Relaxed structures: Cd3ZnO4

In Cd3ZnO4, one Zn atom in 4 was replaced by Sb, Au or Hg. All runs used one cell of 32 atoms, in which the atoms and the lattice relaxed.

Cd3ZnO4 (Pmn21), relaxed in PBEsol:
{"group": "Pmn2_1", "cell": {"a": 7.016, "b": 6.087, "c": 5.575}, "sites": [["Cd", "2a", 0, 0.1587, 0.001], ["Cd", "4b", 0.2478, 0.3308, 0.4988], ["O", "2a", 0, 0.1367, 0.606], ["O", "2a", 0, 0.8264, 0.1458], ["O", "4b", 0.2332, 0.6769, 0.6035], ["Zn", "2a", 0, 0.8294, 0.498]]}

Sb substituting for Zn in Cd3ZnO4 (Pmn21), 1 in 4, relaxed in PBEsol:
32
Lattice="0 6.1714 5.509 0 -6.1759 5.5137 7.1469 -0.0022 5.5113" pbc="T T T"
O 0 -1.002 2.331
Sb 0 1.075 2.481
O 0 1.063 4.483
O 0 -5.087 4.72
O 1.924 -2.004 4.998
O 3.6 0.84 4.983
Cd 0 -1.017 5.43
Cd 1.834 2.056 5.408
Cd 1.811 -4.126 5.547
Zn 3.588 -1.058 5.534
Cd 0 5.186 5.495
O 3.613 -1.07 7.498
O 3.534 5.104 7.496
O 0 -0.827 7.629
O 1.615 1.962 7.601
O 1.873 -4.099 7.877
O 5.274 2.075 7.875
Cd 3.731 -5.233 8.291
Cd 5.297 -2.163 8.299
Cd 1.778 -1.918 8.275
Cd 3.416 0.94 8.288
Zn 0 1.052 8.256
Cd 1.85 4.011 8.297
Cd 5.369 4.256 8.273
O 1.886 -1.973 10.49
O 5.223 -2.006 10.51
O 3.547 0.838 10.494
O 5.261 4.2 10.487
Cd 5.313 2.054 10.919
Zn 3.559 -1.06 11.045
Cd 5.336 -4.128 11.059
O 5.532 1.96 13.112

Au substituting for Zn in Cd3ZnO4 (Pmn21), 1 in 4, spin-polarized, relaxed in PBEsol:
32
Lattice="0 6.1277 5.5353 0 -6.0511 5.4526 7.187 0.0383 5.4939" pbc="T T T"
O 0 -0.915 2.219
Au 0 1.665 2.489
O 0 -5.017 4.663
O 0 1.215 4.68
O 1.915 -1.94 4.954
O 3.619 0.862 5
Cd 0 -0.888 5.304
Cd 1.792 -4.066 5.481
Zn 3.591 -1.044 5.507
Cd 1.855 2.059 5.472
Cd 0 5.129 5.585
O 3.579 -1.098 7.467
O 0 -0.761 7.548
O 3.608 4.991 7.508
O 1.985 -4.097 7.735
O 1.652 1.993 7.677
O 5.202 1.992 7.777
Cd 5.41 -1.976 8.221
Cd 1.725 -1.927 8.21
Zn 0 1.093 8.222
Cd 3.771 -5.203 8.259
Cd 3.416 0.886 8.301
Cd 1.777 4.113 8.262
Cd 5.462 4.162 8.252
O 1.915 -1.86 10.412
O 5.272 -1.902 10.448
O 3.568 0.901 10.494
O 5.272 4.23 10.453
Cd 5.395 -4.027 10.975
Zn 3.596 -1.005 11.001
Cd 5.332 2.098 10.966
O 5.535 2.031 13.171

Hg substituting for Zn in Cd3ZnO4 (Pmn21), 1 in 4, relaxed in PBEsol:
32
Lattice="0 6.1394 5.6098 0 -6.1434 5.6141 7.0781 -0.002 5.6119" pbc="T T T"
O 0 -1.09 2.108
Hg 0 1.039 2.763
O 0 -5.092 4.817
O 1.882 -1.962 5.029
O 3.521 0.834 5.016
O 0 1.078 5.02
Cd 1.802 -4.1 5.543
Cd 0 5.121 5.527
Zn 3.532 -1.04 5.624
Cd 0 -1 5.658
Cd 1.821 2.054 5.677
O 3.57 -1.048 7.587
O 3.508 5.093 7.585
O 1.858 -4.031 7.737
O 5.221 2.111 7.735
O 0 -0.856 7.877
O 1.645 1.952 7.883
Cd 3.559 -5.189 8.432
Cd 5.284 -2.075 8.436
Cd 1.792 -1.978 8.431
Zn 0 1.036 8.44
Cd 3.519 0.952 8.43
Cd 1.794 4.066 8.434
Cd 5.287 4.164 8.429
O 1.919 -1.996 10.634
O 5.196 -1.964 10.641
O 3.557 0.832 10.628
O 5.159 4.145 10.632
Cd 5.276 -4.102 11.155
Zn 3.546 -1.042 11.236
Cd 5.257 2.052 11.289
O 5.433 1.95 13.495
